Cubic CsRbW4N12 from first principles

This crystal was built from CsW2O6 (Fd-3m) by replacing 50% of the Cs by Rb in an ordered pattern, then replacing O by N.

How was it computed?
Quantum ESPRESSO relaxed the cell in PBEsol, with GBRV 1.5 ultrasoft PBEsol pseudopotentials, cutoffs of 50 Ry for the orbitals and 400 Ry for the density, and Gaussian smearing of 0.1 eV. A copy was also relaxed with the machine-learned potential PET-OMAD-S.

Computing times, on virtual CPUs of a shared server
Method | k-points | One run
PBEsol (Quantum ESPRESSO) | 6×6×6 | 1.8 min on 8 CPUs
PET-OMAD-S | n/a | under 1 s on 1 CPU
One run is the wall time to compute the 18-atom cell from scratch, at fixed geometry with those k-points, plus any analysis of its bands, orbitals and charges, which differs between methods.

A machine-learned potential finds that this structure, once disturbed, distorts and gains at least 10 meV per atom. The density of states is a broadened average over interpolated bands, and can be 20% or more from the value at the Fermi level itself. A review of the runs doubts the density of states, as the average over energy may be far from the value at the Fermi level itself, and can even change the other way.

Where are the atoms?
data_CsRbW4N12
_symmetry_space_group_name_H-M 'F-43m'
_symmetry_Int_Tables_number 216
_cell_length_a 10.626
_cell_length_b 10.626
_cell_length_c 10.626
_cell_angle_alpha 90
_cell_angle_beta 90
_cell_angle_gamma 90
loop_
_atom_site_label
_atom_site_fract_x
_atom_site_fract_y
_atom_site_fract_z
N1 0.0705 0.25 0.25
N2 0 0 0.3198
Rb1 0 0 0
Cs1 0.25 0.25 0.75
W1 0.1249 0.1249 0.3751

What is known of its stability?
At 0 K, PET-OMAD-S finds it unstable, with imaginary vibration at the zone centre (down to 223i cm⁻¹). In PBEsol it is unstable against its elements.

What does the calculation predict?
Method | Formation energy (eV/atom) | Volume per atom (Å³) | Density of states within 0.4 eV of E_F (states/eV per atom)
PBEsol | 0.459 | 16.67 | 0.99
PET-OMAD-S | n/a | 16.24 | n/a

It has no band gap in PBEsol, and the states at the Fermi level are mainly N p. Local-orbital LDA in the program SIESTA disagrees on the formation energy, giving −0.065 eV/atom.